Crystal record: Ti3V3Mo2WCo3 (Imm2)

Ti3V3Mo2WCo3 was derived from TiVMoCo (F-43m) by replacing 33.3% of the Mo by W in an ordered pattern.

Structure relaxed by r2SCAN in a DFT program. Relaxed separately: the hybrid HSE06, PBEsol and the machine-learned potential SevenNet-0.

Computing times, on virtual CPUs of a shared AMD EPYC server
Method | k-points | One run
r2SCAN | 8×8×8 | 3.4 min on 1 CPU
PBEsol | 8×8×8 | 2.1 min on 1 CPU
r2SCAN+rVV10 | 8×8×8 | 2.2 min on 1 CPU
HSE06 | 8×8×8 | 1.7 min on 16 CPUs
HSEsol | 8×8×8 | 98 s on 16 CPUs
SevenNet-0 | n/a | under 1 s on 1 CPU
One run is the wall time to compute the 12-atom cell from scratch, at fixed geometry with those k-points, plus any analysis of its bands, orbitals and charges, which differs between methods.

The properties listed below are for a state with no moment on Co. HSE06 tends to make a metal's bands too wide and its moments too large, so a GGA is often nearer to measurement. The density of states is a broadened average over interpolated bands, and can be 20% or more from the value at the Fermi level itself.

Property | r2SCAN | HSE06 | PBEsol | SevenNet-0
Formation energy (eV/atom) | −0.134 | −0.037 | −0.193 | −0.225
Volume per atom (Å³) | 13.53 | 13.42 | 13.26 | 13.94
Bulk modulus (GPa) | n/a | n/a | 219 | 204
Density of states within 0.4 eV of E_F (states/eV per atom) | 0.71 | 0.40 | 0.79 | n/a
Shear modulus (GPa) | n/a | n/a | 100 | 33
Debye temperature from elasticity (K) | n/a | n/a | 471 | 278

It has no band gap in r2SCAN, and the states at the Fermi level are mainly V d and Co d. It has none in HSE06 or HSEsol either.

At 0 K, r2SCAN finds no imaginary vibration at the zone centre.

data_Ti3V3Mo2WCo3
_symmetry_space_group_name_H-M 'Imm2'
_symmetry_Int_Tables_number 44
_cell_length_a 4.245
_cell_length_b 12.738
_cell_length_c 6.005
_cell_angle_alpha 90
_cell_angle_beta 90
_cell_angle_gamma 90
loop_
_atom_site_label
_atom_site_fract_x
_atom_site_fract_y
_atom_site_fract_z
Ti1 0 0 0.0031
Ti2 0 0.3326 0.9986
V1 0 0.3333 0.4994
V2 0 0 0.5007
Co1 0 0.1661 0.7499
Co2 0.5 0 0.2504
W1 0 0.5 0.25
Mo1 0 0.167 0.25